Relaxed structures: BiO2

The crystal structure of BiO2 was changed from fluorite to rutile, Imma or anatase. The composition was held, and the atoms and the lattice relaxed within each structure's symmetry.

BiO2 (Fm-3m), unstable to distortion according to a learned potential, relaxed in r2SCAN+rVV10 (VASP):
{"group": "Fm-3m", "cell": {"a": 5.432}, "sites": [["Bi", "4a", 0, 0, 0], ["O", "8c", 0.25, 0.25, 0.25]]}

BiO2 (P42/mnm), started as rutile, unstable to distortion according to a learned potential, relaxed in r2SCAN+rVV10 (VASP):
{"group": "P4_2/mnm", "cell": {"a": 5.097, "c": 3.534}, "sites": [["Bi", "2b", 0, 0, 0.5], ["O", "4f", 0.1923, 0.1923, 0]]}

BiO2 (I41/amd), unstable to distortion according to a learned potential, relaxed in r2SCAN+rVV10 (VASP):
{"group": "I4_1/amd", "origin": 2, "cell": {"a": 4.247, "c": 11.613}, "sites": [["Bi", "4a", 0, 0.25, 0.875], ["O", "8e", 0, 0.25, 0.0706]]}
